Crystal record: Cu3Au5In (Imm2)

Cu3Au5In was modelled from Cu8In (I4/mmm) by replacing 62.5% of the Cu by Au in an ordered pattern.

The geometry is from r2SCAN (500 eV cutoff) under symmetry constraints. Values from PBEsol, r2SCAN+rVV10+SOC and the machine-learned potential PET-MAD-S 1.6 follow a separate relaxation.

Computing times, on virtual CPUs of a shared AMD EPYC server
Method | k-points | One run
r2SCAN | 9×9×9 | 5 min on 1 CPU
PBEsol | 9×9×9 | 3.3 min on 1 CPU
r2SCAN+rVV10+SOC | 9×9×9 | 2.7 min on 6 CPUs
HSE06 | 9×9×9 | 2.1 min on 16 CPUs
HISS | 9×9×9 | 4.5 min on 16 CPUs
PET-MAD-S 1.6 | n/a | under 1 s on 1 CPU
One run is the wall time to compute the 9-atom cell from scratch, at fixed geometry with those k-points, plus any analysis of its bands, orbitals and charges, which differs between methods.

r2SCAN: This metal's shear constants change too much with the k-mesh or smearing to give. The density of states is a broadened average over interpolated bands, and can be 20% or more from the value at the Fermi level itself.

Formation energy (eV/atom): r2SCAN gives −0.053, PBEsol gives −0.050, r2SCAN+rVV10+SOC gives −0.061, PET-MAD-S 1.6 gives −0.042
Volume per atom (Å³): r2SCAN gives 16.07, PBEsol gives 15.66, r2SCAN+rVV10+SOC gives 15.68, PET-MAD-S 1.6 gives 16.17
Bulk modulus (GPa): r2SCAN gives 138, PBEsol gives 153, PET-MAD-S 1.6 gives 114
Density of states within 0.4 eV of E_F (states/eV per atom): r2SCAN gives 0.30, PBEsol gives 0.32, r2SCAN+rVV10+SOC gives 0.31

It has no band gap in r2SCAN. It has none in HSE06 or HISS either.

At 0 K, PBEsol finds no imaginary vibration at the zone centre. Its r2SCAN energy of mixing from Cu8In and Au8In in the I4/mmm structure is −23 meV/atom.

The crystal is orthorhombic, Imm2 (No. 44), with a = 3.969 Å, b = 8.510 Å, c = 8.562 Å. Its sites are Au 4d (0, 0.321, 0.339), 4d (0, 0.335, 0.675), 2a (0, 0, 0.643); Cu 4d (0, 0.347, 0.995), 2a (0, 0, 0.339); In 2a (0, 0, 0.999).